Relaxed structures from a DFT study of Sn on Se's site in CdSe (P63mc)

They can include metastable forms and reference structures, such as a clean host or a free molecule. Learned potentials proposed many of the starting structures, and made any amorphous part.

A periodic cell (Cd48Se47Sn, charge +4), relaxed in r2SCAN+rVV10:
96
Lattice="0 0 14.0861 12.9489 7.476 0 0 14.9521 0" pbc="T T T"
Cd 6.509 6.246 0.045
Cd 0.015 9.945 0.044
Cd 6.463 13.721 0.052
Sn 12.915 10.002 0.952
Se 4.345 2.559 2.608
Se 2.228 6.198 2.58
Se 4.335 9.968 2.576
Se 8.655 10.033 2.583
Se 2.118 13.678 2.614
Se 10.761 13.669 2.575
Se 8.664 17.446 2.578
Se 10.86 21.159 2.582
Se 6.532 6.253 2.67
Se 0.02 9.927 2.669
Se 6.453 13.731 2.675
Cd 2.223 8.715 3.479
Cd 6.478 8.767 3.475
Cd 4.304 12.421 3.484
Cd 6.527 16.244 3.475
Cd 10.772 16.184 3.474
Cd 8.68 19.901 3.475
Cd 4.391 5.027 3.57
Cd 0.004 12.393 3.572
Cd 8.595 12.499 3.565
Cd 0.02 5.626 3.74
Cd 10.245 8.4 3.744
Cd 2.763 15.869 3.77
Se 2.18 8.712 6.118
Se 6.499 8.738 6.114
Se 4.333 12.445 6.12
Se 6.505 16.207 6.112
Se 10.799 16.184 6.113
Se 8.66 19.933 6.114
Se 4.337 5.009 6.179
Se 0.013 5.054 6.249
Se 8.645 12.472 6.176
Se 12.944 19.925 6.18
Se 10.741 8.686 6.253
Se 2.269 16.149 6.292
Cd 0.03 2.48 6.492
Cd 6.526 6.252 6.971
Cd 0.011 9.932 6.971
Cd 4.333 9.956 7.001
Cd 6.466 13.726 6.975
Cd 8.659 17.446 6.992
Cd 2.241 6.282 7.088
Cd 8.563 10.022 7.077
Cd 2.177 13.564 7.069
Cd 10.729 13.759 7.087
Cd 4.468 17.518 7.073
Cd 10.789 21.092 7.09
Se 12.896 10.018 9.391
Se 6.506 6.251 9.614
Se 0.006 9.954 9.614
Se 4.321 9.982 9.644
Se 6.466 13.724 9.616
Se 8.637 17.454 9.637
Se 4.41 2.553 9.717
Se 2.224 6.272 9.728
Se 8.569 10.022 9.719
Se 2.157 13.62 9.715
Se 10.729 13.753 9.725
Se 10.794 21.121 9.729
Cd 2.253 16.159 9.88
Cd -0.001 5.145 10.322
Cd 10.663 8.667 10.285
Cd 8.575 4.957 10.563
Cd 4.399 5.052 10.583
Cd 6.422 8.695 10.553
Cd 2.161 8.801 10.556
Cd 4.392 12.443 10.563
Cd 8.568 12.511 10.588
Cd 6.549 16.158 10.564
Cd 10.797 16.279 10.551
Cd 12.94 19.855 10.582
Cd 0.156 2.395 11.948
Se 4.36 5.009 13.209
Se 8.644 5.008 13.196
Se 2.154 8.717 13.191
Se 6.512 8.711 13.188
Se 0.006 12.425 13.208
Se 4.328 12.489 13.196
Se 8.609 12.481 13.212
Se 6.477 16.188 13.198
Se 10.831 16.189 13.186
Se 0.013 4.765 13.309
Se 10.997 8.836 13.32
Se 1.985 1.359 13.502
Cd 4.377 2.535 14.038
Cd 2.195 6.237 14.012
Cd 4.336 9.971 14.021
Cd 8.628 9.996 14.016
Cd 2.15 13.655 14.042
Cd 10.77 13.712 14.007
Cd 8.657 17.445 14.026
Cd 10.813 21.163 14.015

A periodic cell (Cd48Se47Sn, charge -1, atomic moments summing to 0.6 μB), relaxed in r2SCAN+rVV10:
96
Lattice="0 0 14.0861 12.9489 7.476 0 0 14.9521 0" pbc="T T T"
Cd 2.105 6.218 0.044
Cd 6.458 6.216 0.038
Cd 10.784 6.296 0.024
Cd 0.002 9.969 0.037
Cd 4.335 9.958 0.025
Cd 6.484 13.701 0.033
Cd 10.838 13.691 0.024
Cd 8.64 17.45 0.021
Cd 8.708 9.928 0.056
Cd 4.284 17.411 0.054
Sn 12.946 10.047 2.581
Se 2.208 13.53 2.627
Se 6.409 6.2 2.682
Se 2.113 6.287 2.683
Se 4.375 9.935 2.668
Se 8.735 9.887 2.706
Se 6.496 13.689 2.677
Se 10.712 13.839 2.657
Se 4.204 17.363 2.696
Se 12.941 17.417 2.68
Se 8.557 17.462 2.663
Se 10.73 21.142 2.671
Cd 4.216 4.934 3.491
Cd 6.536 8.697 3.532
Cd 8.674 12.404 3.487
Cd 6.412 16.191 3.529
Cd 12.912 19.924 3.481
Cd 8.568 4.979 3.553
Cd 2.193 8.756 3.552
Cd 4.387 12.402 3.566
Cd 12.83 12.531 3.57
Cd 2.019 15.972 3.569
Cd 10.729 16.29 3.569
Cd 10.929 8.623 3.745
Se 12.945 19.938 6.144
Se 4.316 4.995 6.152
Se 8.616 4.991 6.201
Se 6.468 8.718 6.187
Se 2.167 8.755 6.199
Se 4.33 12.465 6.207
Se 8.634 12.466 6.153
Se 12.945 12.547 6.247
Se 2.172 16.18 6.227
Se 6.481 16.195 6.18
Se 10.78 16.235 6.212
Se 10.751 8.696 6.364
Cd 0.004 2.542 6.986
Cd 4.33 2.511 7.027
Cd 6.459 6.233 7.076
Cd 2.189 6.259 7.065
Cd 0.005 9.989 7.067
Cd 4.33 9.976 7.083
Cd 8.585 10.005 7.083
Cd 2.145 13.685 7.06
Cd 6.495 13.71 7.069
Cd 10.757 13.735 7.075
Cd 8.614 17.458 7.083
Cd 10.799 21.124 7.097
Se 0.008 2.513 9.651
Se 4.352 2.519 9.669
Se 6.465 6.23 9.722
Se 2.198 6.252 9.704
Se 0.004 9.966 9.713
Se 4.331 9.961 9.725
Se 8.611 9.989 9.721
Se 2.153 13.653 9.693
Se 6.484 13.711 9.716
Se 10.748 13.728 9.712
Se 8.621 17.45 9.727
Se 10.793 21.146 9.73
Cd 2.179 16.186 10.425
Cd 0.001 5.023 10.494
Cd 10.796 8.723 10.497
Cd 4.312 4.977 10.631
Cd 8.617 4.987 10.608
Cd 2.163 8.729 10.607
Cd 6.485 8.713 10.619
Cd -0.001 12.446 10.628
Cd 4.332 12.457 10.59
Cd 8.628 12.461 10.642
Cd 6.463 16.197 10.608
Cd 10.789 16.213 10.598
Se 0.003 5.013 13.113
Se 10.827 8.732 13.132
Se 2.248 16.142 13.053
Se 8.633 4.996 13.248
Se 2.166 8.726 13.246
Se 4.335 12.445 13.228
Se 6.476 16.199 13.249
Se 10.795 16.202 13.236
Se 4.29 4.967 13.269
Se 6.509 8.715 13.26
Se 8.649 12.44 13.277
Se 12.936 19.944 13.262
Cd 0.125 2.469 13.995
Cd 2.171 13.726 14.075

A periodic cell (Cd48Se47Sn, charge +1, atomic moments summing to 1.6 μB), relaxed in r2SCAN+rVV10:
96
Lattice="0 0 14.0861 12.9489 7.476 0 0 14.9521 0" pbc="T T T"
Sn 0.013 2.499 2.625
Se 6.493 6.243 2.638
Se 2.202 6.255 2.618
Se 0.008 9.961 2.636
Se 4.323 9.978 2.626
Se 8.604 9.999 2.621
Se 2.162 13.67 2.622
Se 6.468 13.716 2.638
Se 10.759 13.731 2.627
Se 8.643 17.444 2.632
Se 4.366 17.47 2.633
Se 10.796 21.142 2.626
Cd 4.349 5.009 3.545
Cd 2.175 8.75 3.523
Cd 6.457 8.727 3.525
Cd 0.006 12.436 3.539
Cd 4.334 12.447 3.527
Cd 8.612 12.48 3.543
Cd 6.512 16.194 3.535
Cd 10.792 16.226 3.532
Cd 8.62 19.918 3.531
Cd 0.01 5.233 3.604
Cd 10.587 8.608 3.609
Cd 2.378 16.083 3.608
Se 0.003 4.995 6.212
Se 4.321 4.988 6.176
Se 2.159 8.721 6.16
Se 6.474 8.72 6.163
Se 10.779 8.711 6.217
Se 0.005 12.454 6.172
Se 4.32 12.459 6.164
Se 8.631 12.461 6.175
Se 2.175 16.19 6.216
Se 6.479 16.194 6.172
Se 10.794 16.201 6.169
Se 8.629 19.932 6.169
Cd 0.005 9.962 7.049
Cd 4.317 9.967 7.042
Cd 0.002 2.488 7.058
Cd 2.183 6.247 7.062
Cd 6.481 6.235 7.052
Cd 8.605 9.981 7.062
Cd 2.164 13.674 7.064
Cd 6.471 13.706 7.052
Cd 10.768 13.723 7.06
Cd 8.635 17.442 7.053
Cd 4.348 17.459 7.064
Cd 10.791 21.143 7.062
Se 0.004 2.491 9.701
Se 2.172 6.236 9.696
Se 6.481 6.233 9.69
Se 0.002 9.964 9.687
Se 4.318 9.969 9.681
Se 8.622 9.977 9.697
Se 2.16 13.693 9.698
Se 6.473 13.709 9.691
Se 10.781 13.713 9.694
Se 8.636 17.443 9.692
Se 4.331 17.45 9.697
Se 10.793 21.166 9.696
Cd 0.001 5.004 10.524
Cd 10.774 8.711 10.519
Cd 2.18 16.188 10.529
Cd 4.328 4.989 10.56
Cd 2.162 8.731 10.555
Cd 6.467 8.721 10.558
Cd 0.002 12.447 10.563
Cd 4.325 12.454 10.558
Cd 8.625 12.468 10.563
Cd 6.484 16.195 10.565
Cd 10.793 16.205 10.563
Cd 8.627 19.93 10.563
Se 0 5.027 13.183
Se 4.324 4.985 13.204
Se 8.626 4.98 13.206
Se 2.159 8.734 13.198
Se 6.468 8.718 13.201
Se 10.751 8.698 13.179
Se 0.001 12.457 13.208
Se 4.328 12.457 13.202
Se 8.632 12.467 13.208
Se 2.202 16.179 13.187
Se 6.484 16.194 13.208
Se 10.794 16.208 13.205
Cd -0.001 2.489 13.799
Cd 2.18 6.248 14.048
Cd 6.479 6.233 14.078
Cd 0.003 9.966 14.078
Cd 4.318 9.969 14.071
Cd 8.609 9.979 14.054
Cd 2.167 13.681 14.055
Cd 6.475 13.709 14.079
Cd 10.776 13.725 14.064
Cd 8.637 17.444 14.076
Cd 4.346 17.454 14.069
Cd 10.786 21.157 14.063

A periodic cell (Cd48Se47Sn, charge +3, atomic moments summing to 0.5 μB), relaxed in r2SCAN+rVV10:
96
Lattice="0 0 14.0861 12.9489 7.476 0 0 14.9521 0" pbc="T T T"
Sn 1.37 3.698 1.582
Se 2.174 6.198 2.55
Se 4.279 2.557 2.613
Se 6.524 6.256 2.597
Se 4.276 9.917 2.574
Se 8.606 10.046 2.601
Se 2.118 13.673 2.578
Se 6.414 13.712 2.619
Se 10.743 13.697 2.639
Se 8.621 17.425 2.58
Se 12.894 17.425 2.622
Se 10.829 21.171 2.588
Cd 6.452 8.749 3.473
Cd 4.284 12.395 3.467
Cd 6.495 16.197 3.487
Cd 10.743 16.192 3.536
Cd 8.653 19.898 3.451
Cd 4.412 5.068 3.564
Cd 2.11 8.827 3.551
Cd 8.559 12.523 3.567
Cd 12.945 19.894 3.55
Cd 10.318 8.478 3.702
Cd 12.821 12.607 3.733
Cd 2.605 15.887 3.776
Se 6.462 8.708 6.1
Se 4.309 12.451 6.102
Se 6.458 16.191 6.114
Se 8.626 19.915 6.088
Se 4.319 4.989 6.169
Se 2.146 8.688 6.153
Se 10.779 8.716 6.23
Se 0.009 12.452 6.158
Se 8.635 12.473 6.179
Se 10.775 16.172 6.158
Se 2.147 1.238 6.282
Se 0.005 4.966 6.297
Cd 6.506 6.229 6.997
Cd 4.319 9.967 6.983
Cd 8.563 9.983 7.013
Cd 6.451 13.704 7.001
Cd 8.616 17.439 6.997
Cd 12.928 17.431 6.996
Cd 4.364 17.46 7.045
Cd 10.768 21.115 7.002
Cd 2.202 6.232 7.095
Cd 12.923 9.95 7.141
Cd 2.174 13.638 7.069
Cd 10.758 13.722 7.106
Se 6.521 6.232 9.632
Se 4.318 9.95 9.619
Se 8.566 10.004 9.638
Se 6.462 13.71 9.637
Se 8.619 17.416 9.633
Se 12.915 17.433 9.631
Se 10.787 21.106 9.629
Se 4.34 2.518 9.671
Se 2.198 6.238 9.734
Se 2.166 13.641 9.689
Se 10.801 13.684 9.744
Se 12.925 9.909 9.845
Cd 10.602 8.61 10.439
Cd 0.038 5.02 10.512
Cd 4.394 5.004 10.522
Cd 6.45 8.705 10.521
Cd 2.138 8.778 10.476
Cd 4.354 12.415 10.521
Cd 8.595 12.477 10.535
Cd 2.276 16.112 10.493
Cd 6.478 16.182 10.521
Cd 10.771 16.209 10.523
Cd 8.629 19.886 10.524
Cd 12.941 19.898 10.535
Cd 12.847 9.843 12.847
Se 10.61 8.655 13.12
Se 2.119 8.866 13.125
Se 4.372 4.988 13.174
Se 6.444 8.708 13.163
Se 4.345 12.478 13.164
Se 8.632 12.479 13.177
Se 2.2 16.17 13.184
Se 6.484 16.185 13.165
Se 10.793 16.155 13.168
Se 8.642 19.896 13.163
Se 12.94 19.929 13.174
Se 0.077 4.973 13.358
Cd 2.344 6.44 13.897
Cd 6.535 6.233 14.046
Cd 4.326 9.999 14.016
Cd 8.538 10.017 14.039
Cd 2.162 13.649 14.004
Cd 8.647 17.412 14.026
Cd 4.379 17.452 14.012
Cd 10.785 21.137 14.023
Cd 6.483 13.714 14.069
Cd 10.757 13.701 14.084
Cd 12.873 17.458 14.075

A periodic cell (Cd24Se23Sn, charge +2), relaxed in r2SCAN+rVV10:
48
Lattice="8.6326 0 -7.0431 -4.3163 7.476 -7.0431 4.3163 7.476 7.0431" pbc="T T T"
Cd 4.338 4.969 -10.549
Cd 1.784 8.427 -10.337
Se 6.477 8.71 -8.21
Se 4.331 4.974 -7.918
Se 2.263 8.647 -7.836
Cd 4.323 2.506 -7.068
Cd 6.456 6.295 -7.103
Cd 4.456 9.937 -7.063
Cd 8.558 9.892 -7.13
Cd 6.498 13.622 -7.115
Cd 0.144 9.977 -6.974
Cd 2.177 6.152 -6.931
Sn 9.273 3.682 -4.862
Se 6.015 6.664 -4.52
Se 8.643 9.975 -4.471
Se 6.513 13.659 -4.462
Se 4.446 2.575 -4.426
Se 0.291 9.988 -4.368
Se 4.29 10.059 -4.437
Se 1.987 6.17 -4.282
Se -2.171 6.312 -4.309
Cd -2.047 8.921 -3.884
Cd 10.621 8.511 -3.603
Cd 2.289 1.329 -3.546
Cd 4.195 5.034 -3.512
Cd 0.185 12.446 -3.458
Cd 4.33 12.479 -3.482
Cd -0.131 4.916 -3.412
Cd 2.33 8.639 -3.412
Cd 6.453 9.019 -3.397
Cd 7.669 5.158 -3.296
Se 2.398 1.113 -0.886
Se 4.445 4.935 -0.904
Se 8.604 4.964 -0.874
Se 10.714 8.621 -0.946
Cd 0.088 2.206 -0.842
Se 2.199 8.708 -0.779
Se 6.474 8.725 -0.792
Se 0.053 12.421 -0.834
Se 4.368 12.401 -0.835
Se 0.073 4.832 -0.464
Cd 2.386 6.24 0.006
Cd 6.52 6.239 0.096
Cd 4.338 9.962 0.143
Cd 2.218 13.575 0.099
Se 2.201 5.92 2.647
Se 6.549 6.325 2.699
Se 4.255 9.87 2.834

A periodic cell (Cd24Se23Sn, charge +2), relaxed in r2SCAN+rVV10:
48
Lattice="8.6326 0 -7.0431 -4.3163 7.476 -7.0431 4.3163 7.476 7.0431" pbc="T T T"
Sn 4.423 9.562 -10.141
Se 2.422 8.86 -8.113
Se 6.374 8.932 -8.099
Se 4.368 5.03 -7.917
Cd 4.289 2.543 -7.059
Cd 2.242 6.329 -7.125
Cd 6.447 6.401 -7.126
Cd 8.61 10.047 -7.04
Cd 4.445 10.301 -6.779
Se -2.052 5.786 -4.577
Se 6.579 6.225 -4.486
Se 2.219 6.285 -4.488
Se -0.027 9.932 -4.513
Se 4.215 2.607 -4.406
Se 8.577 9.917 -4.417
Se 6.517 13.543 -4.425
Se 4.282 9.868 -4.262
Cd -1.91 8.228 -3.931
Cd 5.853 0.872 -3.55
Cd 0.212 4.878 -3.592
Cd 4.399 5.141 -3.542
Cd 6.49 8.642 -3.467
Cd 10.7 8.627 -3.546
Cd 4.317 12.367 -3.504
Cd 8.688 12.373 -3.475
Cd 2.059 8.696 -3.444
Cd 8.535 4.864 -3.33
Se 4.332 5.095 -0.906
Se 0.009 5.159 -0.947
Se 10.791 8.8 -0.865
Se -0.016 12.487 -0.936
Se 4.405 12.529 -0.886
Se 2.292 1.279 -0.838
Se 2.119 8.767 -0.824
Se 6.441 8.805 -0.845
Cd 0.067 2.601 -0.676
Se 8.601 5.239 -0.682
Cd 4.476 2.62 -0.115
Cd 2.168 13.673 -0.148
Cd 10.874 6.321 -0.016
Cd 4.284 10.045 0.025
Cd 2.179 6.277 0.064
Cd 6.39 6.378 0.13
Se 2.032 6.124 2.683
Se 6.462 6.156 2.739
Se 4.289 9.842 2.682
Cd 4.232 4.958 3.478
Cd 6.459 8.652 3.528

A periodic cell (Cd24Se23Sn, charge +4), relaxed in r2SCAN+rVV10:
48
Lattice="8.6326 0 -7.0431 -4.3163 7.476 -7.0431 4.3163 7.476 7.0431" pbc="T T T"
Sn 4.279 7.655 -13.038
Cd 4.37 4.934 -10.412
Cd 1.578 8.435 -10.273
Se 4.358 4.999 -7.837
Se 2.01 8.67 -7.78
Se 6.507 8.822 -7.839
Cd -1.764 6.109 -7.169
Cd 4.314 2.509 -7.032
Cd 6.436 6.319 -6.995
Cd 4.235 9.824 -7.05
Cd 2.232 6.201 -6.909
Cd -0.063 10.052 -6.871
Cd 8.637 10.062 -6.865
Se -2.18 6.262 -4.464
Se 4.338 2.601 -4.396
Se 6.375 6.308 -4.387
Se 4.343 9.972 -4.438
Se 6.529 13.684 -4.42
Se 2.222 6.353 -4.313
Se 8.591 9.973 -4.261
Se 0.085 10.15 -4.254
Cd 0.088 5.118 -3.58
Cd 10.726 8.653 -3.582
Cd 2.241 1.281 -3.549
Cd 4.308 12.38 -3.521
Cd 4.309 5.04 -3.385
Cd 8.585 5.557 -3.388
Cd 2.23 8.831 -3.405
Cd 6.405 8.757 -3.401
Cd -1.579 8.494 -3.269
Cd 0.036 12.607 -3.261
Cd -0.052 2.636 -1.238
Se 8.321 4.811 -0.927
Se -0.049 5.164 -0.919
Se 4.564 12.279 -0.897
Se 2.161 1.214 -0.811
Se 4.243 4.99 -0.786
Se 10.753 8.593 -0.842
Se 6.502 8.678 -0.773
Se 2.114 8.819 -0.767
Se -0.02 12.704 -0.573
Cd 10.358 6.009 -0.038
Cd 2.137 6.299 -0.005
Cd 4.341 9.844 0.134
Cd 6.337 6.235 0.152
Se 2.217 6.173 2.651
Se 6.509 6.25 2.778
Se 4.304 10.005 2.836

A periodic cell (Cd48Se47Sn, charge +4), relaxed in r2SCAN+rVV10:
96
Lattice="0 0 14.0861 12.9489 7.476 0 0 14.9521 0" pbc="T T T"
Cd 6.395 6.211 0.006
Cd 0.024 10.039 0.038
Cd 6.603 13.658 0.001
Sn 0.016 0.151 0.988
Se 2.152 13.673 2.542
Se 4.33 2.537 2.588
Se 2.222 6.219 2.583
Se 6.508 6.256 2.627
Se 0.02 9.936 2.648
Se 4.305 9.955 2.571
Se 8.653 10.014 2.586
Se 6.468 13.717 2.624
Se 10.762 13.699 2.583
Se 8.667 17.419 2.566
Se 10.817 21.126 2.553
Cd 2.196 8.707 3.512
Cd 6.463 8.77 3.467
Cd 4.397 12.377 3.518
Cd 6.514 16.232 3.463
Cd 10.789 16.192 3.512
Cd 8.568 19.844 3.513
Cd 4.375 5.013 3.553
Cd 0.021 12.352 3.606
Cd 8.612 12.488 3.557
Cd 0.018 5.532 3.699
Cd 10.214 8.394 3.808
Cd 2.754 15.885 3.809
Se 2.121 8.729 6.133
Se 6.489 8.728 6.095
Se 4.287 12.453 6.128
Se 6.441 16.188 6.094
Se 10.819 16.225 6.135
Se 8.631 19.924 6.127
Se 4.306 4.969 6.16
Se 8.639 12.444 6.161
Se 0 12.472 6.192
Se 12.946 12.452 6.216
Se 10.771 8.676 6.293
Se 2.166 16.176 6.285
Cd 6.46 6.243 6.967
Cd 2.19 6.264 7.01
Cd 4.311 9.93 6.965
Cd 12.936 9.969 7.046
Cd 6.466 13.699 6.963
Cd 10.754 13.752 7.001
Cd 8.609 17.404 6.963
Cd 0.002 9.982 7.088
Cd 8.574 9.984 7.082
Cd 2.157 13.644 7.107
Cd 4.37 17.465 7.08
Cd 10.77 21.091 7.1
Se 6.467 6.245 9.6
Se 2.216 6.27 9.63
Se 4.335 9.92 9.601
Se 6.508 13.717 9.597
Se 10.755 13.759 9.627
Se 8.627 17.4 9.601
Se 4.357 2.517 9.704
Se 0.012 10.034 9.732
Se 8.616 9.992 9.708
Se 2.18 13.648 9.738
Se 10.789 21.103 9.733
Se 0.001 2.514 9.786
Cd 0.005 5.183 10.424
Cd 10.708 8.647 10.429
Cd 4.411 12.401 10.399
Cd 2.251 16.148 10.435
Cd 8.558 19.874 10.418
Cd 4.344 5.017 10.523
Cd 2.17 8.747 10.51
Cd 6.466 8.697 10.525
Cd 8.633 12.495 10.525
Cd 6.501 16.171 10.524
Cd 10.793 16.236 10.512
Cd 0.014 12.494 10.652
Cd 12.932 10.08 12.715
Se 0.016 5.12 13.105
Se 4.598 12.273 13.054
Se 8.377 19.749 13.064
Se 4.266 4.983 13.166
Se 10.789 8.589 13.183
Se 6.568 8.656 13.166
Se 2.134 8.797 13.162
Se 8.74 12.451 13.165
Se 2.172 16.112 13.191
Se 6.408 16.112 13.166
Se 10.849 16.29 13.16
Se 0.026 12.704 13.405
Cd 2.609 13.541 13.915
Cd 10.402 20.952 13.936
Cd 4.338 2.522 14.029
Cd 2.183 6.312 14.021
Cd 4.386 9.823 14.03
Cd 8.665 9.984 14.028
Cd 10.814 13.805 14.022
Cd 8.588 17.295 14.023

A periodic cell (Cd24Se23Sn, charge +4), relaxed in r2SCAN+rVV10:
48
Lattice="8.6326 0 -7.0431 -4.3163 7.476 -7.0431 4.3163 7.476 7.0431" pbc="T T T"
Cd 4.358 5.016 -10.397
Cd 1.641 8.406 -10.161
Se 6.514 8.892 -7.872
Se 4.358 4.995 -7.764
Se 2.181 8.706 -7.71
Cd 6.414 6.471 -7.06
Cd 4.316 10.041 -7.022
Cd 2.155 6.19 -6.87
Cd 0.03 10.029 -6.923
Cd 8.687 10.055 -6.872
Cd 6.52 13.788 -6.899
Sn 7.129 3.317 -5.846
Se 4.516 2.586 -4.547
Se -2.202 6.249 -4.408
Se 6.478 6.163 -4.413
Se 4.332 9.955 -4.4
Se 2.169 6.282 -4.252
Se 0.063 10.098 -4.325
Se 6.529 13.694 -4.292
Se 8.619 10.004 -4.244
Cd -0.025 5.059 -3.604
Cd 6.434 8.718 -3.525
Cd 4.28 5.007 -3.411
Cd 2.195 8.799 -3.441
Cd 4.397 12.375 -3.427
Cd -1.626 8.489 -3.32
Cd 0.07 12.531 -3.32
Cd 8.716 5.618 -3.231
Cd 0.29 2.373 -1.513
Se 2.474 1.14 -1.064
Se 6.353 8.573 -0.881
Se -0.113 4.926 -0.802
Se 4.261 4.972 -0.824
Se 8.685 5.069 -0.75
Se 2.083 8.707 -0.797
Se 10.848 8.838 -0.806
Se 4.375 12.424 -0.79
Se -0.011 12.519 -0.729
Cd 8.412 9.913 -0.222
Cd 2.116 6.216 0.008
Cd 4.26 9.931 -0.043
Cd 2.203 13.685 -0.023
Cd 6.422 6.116 0.087
Se 6.556 6.114 2.689
Se 2.272 6.229 2.654
Se 4.442 9.962 2.726
Cd 6.704 8.61 3.283
Cd 2.162 8.735 3.386

A periodic cell (Cd24Se23Sn, charge +4), relaxed in r2SCAN+rVV10:
48
Lattice="8.6326 0 -7.0431 -4.3163 7.476 -7.0431 4.3163 7.476 7.0431" pbc="T T T"
Cd 4.402 4.954 -10.426
Cd 1.6 8.485 -10.213
Se 4.333 4.926 -7.838
Se 2.045 8.708 -7.736
Se 6.428 8.768 -7.744
Cd 6.372 13.475 -7.092
Cd 4.223 9.974 -7.015
Cd 2.248 6.211 -6.921
Cd 6.375 6.254 -6.94
Cd -0.153 9.941 -6.925
Cd 8.633 9.929 -6.858
Sn 8.531 0.972 -5.755
Se -2.3 6.4 -4.505
Se 4.298 2.573 -4.362
Se 4.387 10.059 -4.397
Se 6.659 13.81 -4.439
Se 6.406 6.262 -4.336
Se 2.267 6.357 -4.323
Se 0.091 10.027 -4.323
Se 8.647 9.96 -4.233
Cd 0.002 5.302 -3.691
Cd 4.423 12.506 -3.539
Cd 4.309 5.017 -3.352
Cd 6.437 8.747 -3.439
Cd 2.287 8.838 -3.418
Cd 0.077 12.471 -3.373
Cd 8.641 5.576 -3.334
Cd -1.586 8.523 -3.146
Cd -0.095 2.812 -1.539
Se -0.069 5.3 -1
Se 4.458 12.474 -0.891
Se 1.946 1.237 -0.751
Se 4.301 4.919 -0.758
Se 8.48 4.974 -0.836
Se 10.9 8.643 -0.768
Se 6.493 8.696 -0.797
Se 2.155 8.773 -0.779
Se 0 12.405 -0.757
Cd 4.346 9.98 -0.054
Cd 2.262 13.553 -0.137
Cd 2.192 6.255 -0.043
Cd 8.645 9.919 0.036
Cd 6.364 6.258 0.143
Se 2.253 6.148 2.627
Se 4.314 10.12 2.72
Se 6.525 6.249 2.769
Cd 2.186 8.645 3.33
Cd 6.477 8.743 3.464

A periodic cell (Cd48Se47Sn, charge +4), relaxed in r2SCAN+rVV10:
96
Lattice="0 0 14.0861 12.9489 7.476 0 0 14.9521 0" pbc="T T T"
Sn 12.887 8.435 1.263
Se 2.223 6.216 2.544
Se 4.287 10.037 2.525
Se 10.717 13.682 2.543
Se 2.004 13.806 2.498
Se 8.669 17.49 2.53
Se 10.936 21.264 2.495
Se 4.33 2.552 2.56
Se 6.506 6.309 2.612
Se 0.002 9.939 2.57
Se 8.638 10.024 2.565
Se 6.444 13.76 2.603
Cd 8.638 4.993 3.416
Cd 2.19 8.725 3.419
Cd 4.286 12.491 3.421
Cd 10.774 16.19 3.418
Cd 6.525 16.278 3.435
Cd 4.384 5.029 3.523
Cd 6.424 8.829 3.45
Cd 8.562 12.493 3.542
Cd 0.009 12.355 3.568
Cd 12.943 13.05 3.649
Cd 2.777 15.923 3.831
Cd 10.134 8.404 3.857
Se 8.639 4.999 6.049
Se 2.154 8.741 6.046
Se 4.327 4.948 6.129
Se 6.494 8.741 6.084
Se 8.62 12.408 6.144
Se 4.271 12.494 6.052
Se 6.443 16.195 6.071
Se 10.764 16.205 6.051
Se 0.009 5.036 6.173
Se 12.936 19.908 6.164
Se 10.758 8.659 6.322
Se 2.169 16.158 6.301
Cd 6.475 6.246 6.938
Cd 4.317 9.985 6.908
Cd 12.936 10.01 6.885
Cd 6.459 13.7 6.93
Cd 8.604 17.441 6.925
Cd 2.237 6.297 6.97
Cd 10.725 13.747 6.954
Cd 12.923 17.388 6.974
Cd 8.572 9.971 7.133
Cd 2.136 13.612 7.103
Cd 4.375 17.455 7.089
Cd 10.766 21.051 7.096
Se 6.462 6.244 9.574
Se 2.256 6.269 9.6
Se 4.333 9.981 9.556
Se 6.486 13.715 9.571
Se 10.683 13.757 9.578
Se 12.945 17.363 9.607
Se 8.603 17.459 9.567
Se 12.945 10.065 9.686
Se 2.135 13.629 9.728
Se 4.307 17.424 9.722
Se 10.801 21.092 9.724
Se 8.623 9.957 9.758
Cd 10.776 8.642 10.343
Cd 12.938 12.8 10.373
Cd 2.16 16.126 10.393
Cd 4.361 4.982 10.508
Cd 8.556 4.966 10.465
Cd 6.414 8.698 10.5
Cd 2.203 8.751 10.482
Cd 4.384 12.44 10.451
Cd 8.589 12.484 10.531
Cd 6.506 16.176 10.488
Cd 10.738 16.234 10.482
Cd 12.947 19.797 10.531
Cd 12.915 10.235 12.448
Se 4.3 4.915 13.146
Se 8.479 4.942 13.106
Se 2.193 8.738 13.118
Se 6.517 8.677 13.141
Se 4.425 12.426 13.097
Se 12.937 12.702 13.058
Se 6.409 16.142 13.132
Se 10.735 16.235 13.123
Se 8.64 12.389 13.162
Se 12.945 19.845 13.176
Se 1.962 1.184 13.296
Se 10.949 8.625 13.29
Cd 2.242 13.481 13.904
Cd 10.681 20.902 13.899
Cd 2.233 6.266 13.985
Cd 4.367 9.943 13.973
Cd 8.658 9.905 14.008
Cd 10.702 13.766 13.984
Cd 12.946 17.331 14.023
Cd 4.276 17.387 14
Cd 8.547 17.413 13.988
Cd 6.386 6.224 14.079
Cd 6.531 13.685 14.062
